Tetragonal BaRuPF from first principles

The starting structure is a calculated one from the Alexandria database (agm005202973).

Method
Structure relaxed by r2SCAN in the program VASP. Relaxed separately: PBEsol (Quantum ESPRESSO) and the machine-learned potential PET-MAD-S 1.6.

Computing times, on virtual CPUs of a shared AMD EPYC server
Method | k-points | One run
r2SCAN (VASP) | 9×9×4 | not given
r2SCAN (GPAW) | 9×9×4 | 2.8 min on 8 CPUs
PBEsol (Quantum ESPRESSO) | 9×9×4 | not given
PET-MAD-S 1.6 | n/a | under 1 s on 1 CPU
PBEsol+DMFT (w2dynamics) | 8×8×4 | not given
One run is the wall time to compute the 8-atom cell from scratch, at fixed geometry with those k-points, plus any analysis of its bands, orbitals and charges, which differs between methods. DMFT's k-points and times are for primitive cells, which can have fewer atoms, and one run covers its bands and all the iterations of its loop.

The formation energy's elemental references include orthorhombic P. The density of states is a broadened average over interpolated bands, and can be 20% or more from the value at the Fermi level itself.

Structure
The crystal is tetragonal (P4/nmm). Its primitive cell in extended XYZ format, in Å:
8
Lattice="4.0817 0 0 0 4.0817 0 0 0 9.3631" pbc="T T T"
F 0 0 4.682
F 2.041 2.041 4.682
P 2.041 0 8.23
P 0 2.041 1.133
Ru 0 0 0
Ru 2.041 2.041 0
Ba 2.041 0 3.058
Ba 0 2.041 6.306

Properties
Formation energy (eV/atom): r2SCAN gives −2.245, PBEsol gives −2.046, PET-MAD-S 1.6 gives −2.256
Volume per atom (Å³): r2SCAN gives 19.50, PBEsol gives 19.10, PET-MAD-S 1.6 gives 19.56
Bulk modulus (GPa): PET-MAD-S 1.6 gives 72
Density of states at E_F (states/eV per atom): r2SCAN gives 0.25, PBEsol gives 0.29

It has no band gap in r2SCAN, and the states at the Fermi level are mainly Ru d. Dynamical mean-field theory (PBEsol+DMFT in w2dynamics; U = 4.8 eV and J = 0.62 eV on Ru d; a static U of 12 eV on F p and 2 eV on P p) describes the paramagnet at 600 K. Such results depend on U and J, and some true Mott insulators stay metals. The paramagnet is a Fermi liquid. It has a mass enhancement of 1.1 and no large unscreened d moment.

Stability
At 0 K, PET-MAD-S 1.6 finds no imaginary vibration in a supercell of 32 atoms.